Monoclinic Ca3Ga2As4 from first principles

Ca3Ga2As4 was derived from Ca3Al2As4 (C2/c) by replacing Al by Ga.

Structure relaxed by r2SCAN in our DFT code. Also run on that structure: G0W0@r2SCAN (VASP). Relaxed separately: PBEsol (our DFT code) and the machine-learned potential PET-OMat-S.

Computing times, on virtual CPUs of a shared AMD EPYC server
Method | k-points | One run
r2SCAN (our DFT code) | 3×3×3 | 2 min on 1 CPU
PBEsol (our DFT code) | 3×3×3 | 53 s on 1 CPU
SCAN (VASP) | 3×3×3 | not given
MGGAC (VASP) | 3×3×3 | not given
HSE06 (our DFT code) | 2×2×2 | 57 s on 2 CPUs
MN12-SX (VASP) | 2×2×2 | not given
G0W0@r2SCAN (VASP) | 2×2×2 | not given
PET-OMat-S | n/a | under 1 s on 1 CPU
One run is the wall time to compute the 18-atom cell from scratch, at fixed geometry with those k-points, plus any analysis of its bands, orbitals and charges, which differs between methods.

The G0W0@r2SCAN k-mesh misses a band edge, which was reached by a step of 0.23 eV along the r2SCAN bands.

Property | r2SCAN | G0W0@r2SCAN | PBEsol | PET-OMat-S
Band gap (eV) | 0.96 | 1.44 | 0.49 | n/a
Formation energy (eV/atom) | −1.033 | n/a | −0.857 | −0.843
Volume per atom (Å³) | 24.27 | n/a | 23.68 | 24.89
Bulk modulus (GPa) | n/a | n/a | 51 | 46
Harmonic-mean electron mass (m_e) | 0.363 | n/a | 0.318 | n/a
Harmonic-mean hole mass (m_e) | 0.24 | n/a | 0.18 | n/a
Shear modulus (GPa) | n/a | n/a | 29 | 25
Debye temperature from elasticity (K) | n/a | n/a | 299 | 281

In r2SCAN the gap is indirect; the valence edge is mainly As p.

At 0 K, r2SCAN finds no imaginary vibration at the zone centre.

data_Ca3Ga2As4
_symmetry_space_group_name_H-M 'C2/c'
_symmetry_Int_Tables_number 15
_cell_length_a 12.973
_cell_length_b 10.153
_cell_length_c 6.636
_cell_angle_alpha 90
_cell_angle_beta 91.47
_cell_angle_gamma 90
loop_
_atom_site_label
_atom_site_fract_x
_atom_site_fract_y
_atom_site_fract_z
Ga1 0.2028 0.1213 0.5913
Ca1 0 0.1007 0.25
Ca2 0.3774 0.1258 0.0196
As1 0.1121 0.3291 0.4787
As2 0.3478 0.4098 0.0604

Ga has 4 As at 2.44 to 2.52 Å.